Orthorhombic WV2Ru5 from first principles

WV2Ru5 was built from WMo2Ru5 (Fmm2) by replacing Mo by V.

How was it computed?
r2SCAN: meta-GGA DFT, gave the structure
HSE06: hybrid DFT, relaxed for itself

Computing times, on virtual CPUs of a shared Intel Xeon server
Method | k-points | One run
r2SCAN | 9×9×9 | 2.5 min on 2 CPUs
r2SCAN+SOC | 9×9×9 | 2 min on 8 CPUs
HSE06 | 7×7×7 | 3 min on 6 CPUs
One run is the wall time to compute the 8-atom cell from scratch, at fixed geometry with those k-points, plus any analysis of its bands, orbitals and charges, which differs between methods.

The resistivity is only the part that phonons cause in a perfect, ordered crystal, by the Boltzmann equation with harmonic phonons and no thermal expansion. In tests, half of 74 compounds measured 1.1 to 2 times r2SCAN's value, or 1.2 to 2.1 times PBEsol's, in part from their defects. A quarter measured more, carbides often several times as much, and a few about a third less than was computed. Spin-orbit coupling is left out, and can matter with W: in tests with Ta, W, Re, Ir and Pt, leaving it out put the resistivity 4 to 36% low. With a mean free path under about 3 nm a real metal's resistivity begins to saturate. That is left out, and may be why PBEsol puts titanium's and vanadium's about 25% high. Vanadium's is 60% high in r2SCAN, which makes its coupling too strong. The mean over directions is the inverse of the mean conductivity, and is near a polycrystal's value. HSE06 tends to make a metal's bands too wide and its moments too large, so a GGA is often nearer to measurement.

Where are the atoms?
{"space_group": "Fmm2 (No. 42)", "abc_angstrom": [5.551, 8.661, 9.212], "angles": [90, 90, 90], "sites": [["V", "8c", 0, 0.2218, 0.3173], ["Ru", "4a", 0, 0, 0.4982], ["Ru", "8b", 0.25, 0.25, 0.0709], ["Ru", "8d", 0.2603, 0, 0.2548], ["W", "4a", 0, 0, 0.9963]]}

What is known of its stability?
At 0 K, r2SCAN finds no imaginary vibration in a supercell of 64 atoms.

What does the calculation predict?
Formation energy (eV/atom): r2SCAN gives −0.118, HSE06 gives −0.164
Volume per atom (Å³): r2SCAN gives 13.84, HSE06 gives 13.64
Resistivity from phonons at 300 K (mean over directions), in μΩ cm: r2SCAN gives 53.9

It has no band gap in r2SCAN, and the states at the Fermi level are mainly Ru d and V d. It has none in HSE06 either.